Relaxed structures: Mn4FeNi5

One point defect at a time was put into Mn4FeNi5: Mn vacancy (next to 2 Fe, 4 Mn and 8 Ni); Ni vacancy (site 3 of 3). The perfect cell has 30 atoms. Its lattice was held, and the atoms relaxed.

A neutral Mn vacancy (next to 2 Fe, 4 Mn and 8 Ni) in Mn4FeNi5 (C2/m), 30-atom cell, spin-polarized, relaxed in PBEsol:
29
Lattice="1.2537 -4.0843 -4.7891 -4.6947 2.0421 -4.8246 5.9483 6.1264 0.0355" pbc="T T T"
Ni -1.469 -2.054 -8.158
Mn -2.75 0.031 -7.721
Mn 3.17 2.013 -7.592
Ni 1.872 4.105 -7.227
Mn 0.59 2.016 -6.698
Ni -0.758 4.105 -6.267
Ni -0.742 -0.033 -6.246
Ni 5.207 2.045 -6.187
Mn 3.85 0.018 -5.708
Mn -2.027 2.041 -5.739
Mn 3.824 4.065 -5.716
Ni 2.538 6.136 -5.226
Ni 2.501 2.045 -5.06
Fe 1.271 -0.017 -4.822
Fe 1.225 4.089 -4.824
Ni -0.05 -2.055 -4.379
Ni 0.026 2.028 -4.277
Ni -0.031 6.156 -4.342
Mn -1.368 4.1 -3.868
Mn -1.358 -0.02 -3.839
Mn 4.571 2.052 -3.8
Ni 3.231 0.056 -3.317
Ni 3.194 4.045 -3.324
Ni 0.703 0.083 -2.418
Ni 0.66 3.979 -2.442
Mn -0.689 2.027 -1.952
Mn 5.265 4.119 -1.922
Ni 1.307 2.034 -0.53
Fe 0.027 0.015 -0.036

A neutral Ni vacancy (site 3 of 3) in Mn4FeNi5 (C2/m), 30-atom cell, spin-polarized, relaxed in PBEsol:
29
Lattice="1.2537 -4.0843 -4.7891 -4.6947 2.0421 -4.8246 5.9483 6.1264 0.0355" pbc="T T T"
Fe -3.391 -2.045 -9.546
Mn -2.717 -0.087 -7.713
Mn 3.257 2.129 -7.669
Ni 1.834 4.084 -7.155
Mn 0.565 2.043 -6.736
Ni -0.725 0.042 -6.19
Ni -0.761 4.074 -6.223
Mn 3.904 4.083 -5.797
Mn 3.869 0.003 -5.718
Mn -2.12 2.041 -5.647
Ni 2.488 -2.004 -5.31
Ni 2.562 2.057 -5.273
Ni 2.54 6.075 -5.283
Fe 1.265 0.013 -4.763
Fe 1.249 4.081 -4.785
Ni -0.04 -2.017 -4.37
Ni 0.015 2.052 -4.379
Ni -0.036 6.106 -4.329
Mn -1.376 0.051 -3.824
Mn 4.576 2.043 -3.808
Mn -1.411 4.034 -3.84
Ni 3.244 4.108 -3.377
Ni 3.223 -0.028 -3.287
Mn 1.945 2.039 -2.87
Ni 0.643 -0.032 -2.358
Ni 0.635 4.105 -2.406
Mn -0.751 2.045 -2.011
Mn 5.252 4.078 -1.914
Ni 4.004 6.093 -1.356
